LaAgSb (P63/mmc)

LaAgSb was built from LaPtSb (P63mc) by replacing Pt by Ag.

Our DFT code relaxed the cell in r2SCAN, with our DFT code's soft PAW datasets, plane waves to 500 eV, Gaussian smearing of 0.1 eV. A copy was also relaxed with the hybrid HSE06 (our DFT code).

Computing times, on virtual CPUs of a shared AMD EPYC server
Method | k-points | One run
r2SCAN (our DFT code) | 9×9×5 | 45 s on 1 CPU
rSCAN (VASP) | 9×9×5 | not given
HSE06 (our DFT code) | 7×7×4 | 70 s on 4 CPUs
One run is the wall time to compute the 6-atom cell from scratch, at fixed geometry with those k-points, plus any analysis of its bands, orbitals and charges, which differs between methods.

The plasma energy is the unscreened one, from the bands' slopes on the Fermi surface, which was sampled on a fine grid of its own, and not on the k-mesh. It is not the plasmon's energy, which is shifted by transitions between bands. Among metals that have been measured, Drude fits to optical data mostly come within 10% of such values for simple and noble metals. They are up to about 40% lower for transition metals and their compounds, and lower still for strongly correlated ones. The mean over directions is a root mean square. The resistivity is only the part that phonons cause in a perfect, ordered crystal, by the Boltzmann equation with harmonic phonons and no thermal expansion. In tests, half of 74 compounds measured 1.1 to 2 times r2SCAN's value, or 1.2 to 2.1 times PBEsol's, in part from their defects. A quarter measured more, carbides often several times as much, and a few about a third less than was computed. With a mean free path under about 3 nm a real metal's resistivity begins to saturate. That is left out, and may be why PBEsol puts titanium's and vanadium's about 25% high. Vanadium's is 60% high in r2SCAN, which makes its coupling too strong. The mean over directions is the inverse of the mean conductivity, and is near a polycrystal's value. HSE06 tends to make a metal's bands too wide and its moments too large, so a GGA is often nearer to measurement.

The crystal is hexagonal (P63/mmc). Its primitive cell in POSCAR format:
LaAgSb
1.0
4.7285 0 0
-2.3642 4.095 0
0 0 8.3298
Sb La Ag
2 2 2
Direct
0.3333 0.6667 0.7425
0.6667 0.3333 0.2425
0 0 0.9925
0 0 0.4925
0.3333 0.6667 0.2425
0.6667 0.3333 0.7425

Method | Formation energy (eV/atom) | Volume per atom (Å³) | Resistivity from phonons at 300 K (mean over directions), in μΩ cm | Drude plasma energy (mean over directions), in eV
r2SCAN | −0.853 | 26.88 | 132 | 3.03
HSE06 | −0.889 | 26.51 | n/a | n/a

It has no band gap in r2SCAN. It has none in HSE06 either. PBEsol in our DFT code disagrees on the resistivity from phonons at 300 K (mean over directions), giving 93 μΩ cm.

At 0 K, r2SCAN finds no imaginary vibration in a supercell of 108 atoms.